Relaxed structures: Ta2Nb4As3P3

In Ta2Nb4As3P3, one P atom in 9 (next to 5 Nb and 1 Ta) was replaced by O, Si or Ge. All runs used one cell of 36 atoms, in which the atoms and the lattice relaxed.

Ta2Nb4As3P3 (Cm), relaxed in HSE06:
{"group": "Cm", "cell": {"a": 11.996, "b": 3.401, "c": 10.062, "beta": 106.26}, "sites": [["As", "2a", 0.1669, 0, 0.8885], ["As", "2a", 0.1671, 0, 0.5554], ["As", "2a", 0.1673, 0, 0.2231], ["Nb", "2a", 0.2538, 0.5, 0.7506], ["Nb", "2a", 0.2544, 0.5, 0.4185], ["Nb", "2a", 0.4959, 0, 0.4989], ["Nb", "2a", 0.4961, 0, 0.1649], ["P", "2a", 0.4171, 0.5, 0.9723], ["P", "2a", 0.4177, 0.5, 0.6394], ["P", "2a", 0.4177, 0.5, 0.3059], ["Ta", "2a", 0.2546, 0.5, 0.0851], ["Ta", "2a", 0.4955, 0, 0.8323]]}

O substituting for P (next to 5 Nb and 1 Ta) in Ta2Nb4As3P3 (Cm), 1 in 9, relaxed in r2SCAN:
36
Lattice="6.0184 -5.1063 0.0074 6.0184 5.1063 0.0074 -2.8213 0 9.6552" pbc="T T T"
Ta 2.821 -1.7 0.837
Ta 2.821 1.7 0.837
Ta 8.913 0 0.905
Nb 5.449 -3.447 1.637
Nb 5.498 0 1.601
Nb 5.449 3.447 1.637
As 7.394 -1.716 2.159
As 1.379 0 2.163
As 7.394 1.716 2.159
O 10.156 0 2.687
P 4.16 -1.704 2.961
P 4.16 1.704 2.961
Nb 7.964 0 4.024
Nb 1.886 -1.699 4.055
Nb 1.886 1.699 4.055
Nb 4.546 -3.387 4.823
Nb 4.569 0 4.832
Nb 4.546 3.387 4.823
As 6.475 -1.693 5.359
As 0.418 0 5.359
As 6.475 1.693 5.359
P 3.238 -1.702 6.187
P 9.258 0 6.174
P 3.238 1.702 6.187
Nb 0.94 -1.714 7.26
Nb 6.966 0 7.261
Nb 0.94 1.714 7.26
Ta 3.622 -3.403 8.054
Ta 3.607 0 8.065
Ta 3.622 3.403 8.054
As 5.521 -1.684 8.617
As -0.494 0 8.583
As 5.521 1.684 8.617
P 2.277 -1.722 9.409
P 8.309 0 9.387
P 2.277 1.722 9.409

O substituting for P (next to 5 Nb and 1 Ta) in Ta2Nb4As3P3 (Cm), 1 in 9, relaxed in PBEsol:
36
Lattice="5.947 -5.0844 -0.002 5.947 5.0844 -0.002 -2.8029 0 9.5877" pbc="T T T"
Ta 2.781 -1.691 0.823
Ta 2.781 1.691 0.823
Ta 8.794 0 0.891
Nb 5.374 -3.435 1.625
Nb 5.427 0 1.58
Nb 5.374 3.435 1.625
As 7.294 -1.715 2.133
As 1.358 0 2.144
As 7.294 1.715 2.133
O 10.022 0 2.697
P 4.108 -1.688 2.936
P 4.108 1.688 2.936
Nb 1.853 -1.69 4.02
Nb 7.87 0 3.969
Nb 1.853 1.69 4.02
Nb 4.483 -3.385 4.762
Nb 4.507 0 4.788
Nb 4.483 3.385 4.762
As 6.393 -1.686 5.304
As 0.41 0 5.325
As 6.393 1.686 5.304
P 3.198 -1.7 6.132
P 9.142 0 6.115
P 3.198 1.7 6.132
Nb 0.92 -1.71 7.201
Nb 6.869 0 7.194
Nb 0.92 1.71 7.201
Ta 3.567 -3.391 7.987
Ta 3.55 0 7.997
Ta 3.567 3.391 7.987
As 5.448 -1.676 8.543
As -0.491 0 8.514
As 5.448 1.676 8.543
P 2.241 -1.718 9.339
P 8.198 0 9.311
P 2.241 1.718 9.339

O substituting for P (next to 5 Nb and 1 Ta) in Ta2Nb4As3P3 (Cm), 1 in 9, relaxed in HSE06:
36
Lattice="5.9751 -5.0901 0.0037 5.9751 5.0901 0.0037 -2.807 0 9.5972" pbc="T T T"
Ta 2.796 -1.694 0.829
Ta 2.796 1.694 0.829
Ta 8.842 0 0.899
Nb 5.407 -3.437 1.628
Nb 5.458 0 1.59
Nb 5.407 3.437 1.628
As 7.331 -1.714 2.145
As 7.331 1.714 2.145
As 1.364 0 2.151
O 10.077 0 2.694
P 4.129 -1.694 2.943
P 4.129 1.694 2.943
Nb 1.866 -1.693 4.027
Nb 7.903 0 3.99
Nb 1.866 1.693 4.027
Nb 4.512 -3.383 4.783
Nb 4.534 0 4.801
Nb 4.512 3.383 4.783
As 6.426 -1.689 5.319
As 0.418 0 5.329
As 6.426 1.689 5.319
P 3.213 -1.7 6.139
P 9.188 0 6.128
P 3.213 1.7 6.139
Nb 0.929 -1.711 7.21
Nb 6.91 0 7.208
Nb 0.929 1.711 7.21
Ta 3.593 -3.393 8.001
Ta 3.578 0 8.012
Ta 3.593 3.393 8.001
As -0.487 0 8.524
As 5.482 -1.678 8.556
As 5.482 1.678 8.556
P 8.243 0 9.328
P 2.256 -1.718 9.352
P 2.256 1.718 9.352

Si substituting for P (next to 5 Nb and 1 Ta) in Ta2Nb4As3P3 (Cm), 1 in 9, relaxed in r2SCAN:
36
Lattice="6.0392 -5.1189 -0.0018 6.0392 5.1189 -0.0018 -2.846 0 9.7505" pbc="T T T"
Ta 2.841 -1.706 0.828
Ta 8.871 0 0.803
Ta 2.841 1.706 0.828
Nb 5.537 -3.393 1.578
Nb 5.525 0 1.607
Nb 5.537 3.393 1.578
As 7.448 -1.695 2.171
As 1.382 0 2.17
As 7.448 1.695 2.171
P 4.179 -1.72 2.977
Si 10.23 0 2.982
P 4.179 1.72 2.977
Nb 1.889 -1.708 4.08
Nb 7.912 0 4.091
Nb 1.889 1.708 4.08
Nb 4.564 -3.392 4.891
Nb 4.567 0 4.858
Nb 4.564 3.392 4.891
As 6.478 -1.706 5.42
As 0.424 0 5.401
As 6.478 1.706 5.42
P 3.216 -1.696 6.245
P 9.261 0 6.236
P 3.216 1.696 6.245
Nb 0.925 -1.698 7.321
Nb 6.973 0 7.324
Nb 0.925 1.698 7.321
Ta 3.606 -3.412 8.112
Ta 3.613 0 8.115
Ta 3.606 3.412 8.112
As 5.519 -1.712 8.66
As -0.526 0 8.671
As 5.519 1.712 8.66
P 2.268 -1.698 9.469
P 8.307 0 9.476
P 2.268 1.698 9.469

Si substituting for P (next to 5 Nb and 1 Ta) in Ta2Nb4As3P3 (Cm), 1 in 9, relaxed in PBEsol:
36
Lattice="5.9638 -5.0978 -0.0135 5.9638 5.0978 -0.0135 -2.8294 0 9.6919" pbc="T T T"
Ta 2.798 -1.699 0.817
Ta 8.753 0 0.777
Ta 2.798 1.699 0.817
Nb 5.462 -3.375 1.555
Nb 5.448 0 1.587
Nb 5.462 3.375 1.555
As 7.352 -1.686 2.146
As 7.352 1.686 2.146
As 1.357 0 2.156
Si 10.104 0 2.946
P 4.125 -1.714 2.953
P 4.125 1.714 2.953
Nb 1.853 -1.701 4.048
Nb 1.853 1.701 4.048
Nb 7.799 0 4.05
Nb 4.498 0 4.817
Nb 4.494 -3.375 4.852
Nb 4.494 3.375 4.852
As 6.39 -1.699 5.374
As 0.409 0 5.364
As 6.39 1.699 5.374
P 3.167 -1.688 6.194
P 9.138 0 6.174
P 3.167 1.688 6.194
Nb 0.897 -1.691 7.27
Nb 6.871 0 7.261
Nb 0.897 1.691 7.27
Ta 3.542 -3.397 8.049
Ta 3.542 3.397 8.049
Ta 3.55 0 8.052
As 5.44 -1.706 8.589
As -0.532 0 8.613
As 5.44 1.706 8.589
P 2.226 -1.689 9.406
P 8.191 0 9.402
P 2.226 1.689 9.406

Si substituting for P (next to 5 Nb and 1 Ta) in Ta2Nb4As3P3 (Cm), 1 in 9, relaxed in HSE06:
36
Lattice="5.9927 -5.1007 -0.0067 5.9927 5.1007 -0.0067 -2.8319 0 9.7031" pbc="T T T"
Ta 2.813 -1.701 0.823
Ta 8.797 0 0.792
Ta 2.813 1.701 0.823
Nb 5.492 -3.379 1.567
Nb 5.48 0 1.597
Nb 5.492 3.379 1.567
As 7.384 -1.689 2.159
As 1.364 0 2.163
As 7.384 1.689 2.159
P 4.146 -1.714 2.963
Si 10.152 0 2.962
P 4.146 1.714 2.963
Nb 1.867 -1.702 4.057
Nb 7.842 0 4.064
Nb 1.867 1.702 4.057
Nb 4.529 0 4.829
Nb 4.526 -3.378 4.863
Nb 4.526 3.378 4.863
As 6.425 -1.7 5.388
As 0.417 0 5.373
As 6.425 1.7 5.388
P 3.187 -1.689 6.204
P 9.186 0 6.19
P 3.187 1.689 6.204
Nb 0.912 -1.692 7.28
Nb 6.913 0 7.278
Nb 0.912 1.692 7.28
Ta 3.573 -3.4 8.066
Ta 3.581 0 8.069
Ta 3.573 3.4 8.066
As 5.477 -1.706 8.606
As -0.523 0 8.622
As 5.477 1.706 8.606
P 2.244 -1.691 9.422
P 8.237 0 9.424
P 2.244 1.691 9.422

Ge substituting for P (next to 5 Nb and 1 Ta) in Ta2Nb4As3P3 (Cm), 1 in 9, relaxed in r2SCAN:
36
Lattice="6.0448 -5.1218 -0.0021 6.0448 5.1218 -0.0021 -2.8491 0 9.762" pbc="T T T"
Ta 2.845 -1.709 0.829
Ta 8.871 0 0.782
Ta 2.845 1.709 0.829
Nb 5.554 -3.381 1.566
Nb 5.532 0 1.607
Nb 5.554 3.381 1.566
As 7.459 -1.693 2.173
As 1.387 0 2.169
As 7.459 1.693 2.173
P 4.187 -1.721 2.981
Ge 10.244 0 2.985
P 4.187 1.721 2.981
Nb 1.892 -1.709 4.084
Nb 7.901 0 4.108
Nb 1.892 1.709 4.084
Nb 4.568 -3.382 4.914
Nb 4.57 0 4.866
Nb 4.568 3.382 4.914
As 6.483 -1.708 5.431
As 0.423 0 5.409
As 6.483 1.708 5.431
P 9.267 0 6.244
P 3.215 -1.694 6.254
P 3.215 1.694 6.254
Nb 0.924 -1.697 7.331
Nb 6.978 0 7.333
Nb 0.924 1.697 7.331
Ta 3.607 -3.414 8.121
Ta 3.615 0 8.123
Ta 3.607 3.414 8.121
As 5.522 -1.715 8.665
As -0.529 0 8.683
As 5.522 1.715 8.665
P 2.269 -1.695 9.477
P 8.314 0 9.486
P 2.269 1.695 9.477

Ge substituting for P (next to 5 Nb and 1 Ta) in Ta2Nb4As3P3 (Cm), 1 in 9, relaxed in PBEsol:
36
Lattice="5.9691 -5.1002 -0.0141 5.9691 5.1002 -0.0141 -2.8328 0 9.7041" pbc="T T T"
Ta 2.803 -1.701 0.817
Ta 8.754 0 0.756
Ta 2.803 1.701 0.817
Nb 5.479 -3.365 1.543
Nb 5.479 3.365 1.543
Nb 5.454 0 1.587
As 7.362 -1.684 2.148
As 7.362 1.684 2.148
As 1.363 0 2.155
Ge 10.117 0 2.949
P 4.133 -1.715 2.958
P 4.133 1.715 2.958
Nb 1.855 -1.701 4.052
Nb 7.789 0 4.067
Nb 1.855 1.701 4.052
Nb 4.5 0 4.825
Nb 4.496 -3.365 4.875
Nb 4.496 3.365 4.875
As 6.394 -1.701 5.385
As 0.408 0 5.372
As 6.394 1.701 5.385
P 3.165 -1.685 6.203
P 9.144 0 6.182
P 3.165 1.685 6.203
Nb 0.895 -1.689 7.28
Nb 6.876 0 7.271
Nb 0.895 1.689 7.28
Ta 3.542 -3.398 8.058
Ta 3.552 0 8.06
Ta 3.542 3.398 8.058
As 5.441 -1.708 8.595
As -0.536 0 8.625
As 5.441 1.708 8.595
P 2.226 -1.686 9.414
P 8.197 0 9.411
P 2.226 1.686 9.414

Ge substituting for P (next to 5 Nb and 1 Ta) in Ta2Nb4As3P3 (Cm), 1 in 9, relaxed in HSE06:
36
Lattice="5.9987 -5.1037 -0.0069 5.9987 5.1037 -0.0069 -2.8351 0 9.7147" pbc="T T T"
Ta 2.818 -1.703 0.823
Ta 8.798 0 0.771
Ta 2.818 1.703 0.823
Nb 5.51 -3.368 1.555
Nb 5.486 0 1.597
Nb 5.51 3.368 1.555
As 7.396 -1.686 2.161
As 1.369 0 2.162
As 7.396 1.686 2.161
P 4.154 -1.715 2.967
Ge 10.166 0 2.966
P 4.154 1.715 2.967
Nb 1.87 -1.703 4.062
Nb 7.833 0 4.081
Nb 1.87 1.703 4.062
Nb 4.532 0 4.837
Nb 4.53 -3.368 4.886
Nb 4.53 3.368 4.886
As 6.431 -1.702 5.4
As 0.416 0 5.381
As 6.431 1.702 5.4
P 3.186 -1.686 6.213
P 9.193 0 6.198
P 3.186 1.686 6.213
Nb 0.911 -1.691 7.29
Nb 6.92 0 7.288
Nb 0.911 1.691 7.29
Ta 3.574 -3.402 8.075
Ta 3.583 0 8.077
Ta 3.574 3.402 8.075
As 5.48 -1.709 8.611
As -0.526 0 8.635
As 5.48 1.709 8.611
P 2.245 -1.688 9.43
P 8.245 0 9.435
P 2.245 1.688 9.43
